Magnetic moments of ErCr6Pb6 (Cmmm)

The starting structure is that of ErFe6Ge6 (P6/mmm), with Fe replaced by Cr, and Ge replaced by Pb.

VASP relaxed the atoms and the lattice in PBE, with PBE PAW potentials (Cr_pv, Er_3, Pb_d), a 520 eV cutoff, Gaussian smearing of 0.1 eV and 5×5×3 k-points along the computed cell's own vectors. The spins are collinear and spin–orbit coupling is left out, so no moment has an orbital part. An atom's moment is the part within a sphere round it, so the atoms' moments needn't add up to the cell's. In a test, such moments on V to Ni lay typically 0.2 to 0.4 μB from measured ordered moments. In a test, a search of spin orders like the one below ended with antiparallel spins for three in four known antiferromagnets, and with parallel ones for seven in eight ferromagnets.

Computing times, on virtual CPUs of a shared server
Method | k-points | Work | Runs | Total CPU time
PBE (VASP) | 5×5×3 | 1 cell of 13 atoms, relaxed | 13 | 6.5 h
A total includes any relaxation, mostly from another method's geometry, and further runs for band edges, spin states, other properties or references, whose cells and meshes can differ.

The 4f electrons of Er are frozen in the core, as in Er³⁺, so no computed moment includes theirs. By Hund's rules the free ion has 9 μB, from spin and orbit together, and a crystal's field can lower that. The PBE formation energy is against the pure elements, each relaxed by the same method, and has no fitted corrections. In a test on known compounds, such values lay typically 0.05 eV per atom from measured enthalpies, and over 0.18 in one case of ten.

The crystal is orthorhombic (Cmmm). Its 13-atom cell in extended XYZ format, in Å:
13
Lattice="5.7181 -0.1117 0 -2.9557 5.1195 0 0 0 9.613" pbc="T T T"
Cr 1.381 2.504 7.259
Cr 2.859 -0.056 7.259
Cr -1.478 2.56 7.275
Cr 1.381 2.504 2.354
Cr 2.859 -0.056 2.354
Cr -1.478 2.56 2.338
Er 0 0 0
Pb 2.779 1.604 0
Pb -0.016 3.404 0
Pb 2.816 1.626 4.807
Pb -0.053 3.382 4.807
Pb 0 0 6.435
Pb 0 0 3.178

Spin moments in μB, without the 4f electrons of Er, in the same order of atoms:
PBE: 3.18 3.18 −3.24 −3.18 −3.18 3.24 0.00 0.00 0.00 0.00 0.00 −0.04 0.04

Property | Method and value
Net spin moment of the 13-atom cell, without the 4f electrons of Er | PBE gives 0.00 μB
Formation energy | PBE gives 0.372 eV/atom
Volume | PBE gives 21.40 Å³ per atom

In PBE the state given has antiparallel spins that cancel, and no gap or one of under 0.1 eV. Its spins started with sizes of 3 μB on Cr. The crystal was first relaxed from a start with parallel spins, and two other patterns of signs were then tried at that geometry. The lower lay 156 meV per atom of Cr below the first state, so it was relaxed in its turn and is the one given. The first had antiparallel spins that don't cancel, with a net moment of 18.83 μB for this cell. An order that wasn't tried may lie lower. The relaxation kept the symmetry of the atoms and their starting spins. Any distortions of under 0.02 Å were then averaged out. The crystal started in the space group P6/mmm and ended in Cmmm. That change may belong to this one state at 0 K, and need not be seen in a sample.

As the formation energy is positive, the crystal is unstable against its elements in this method.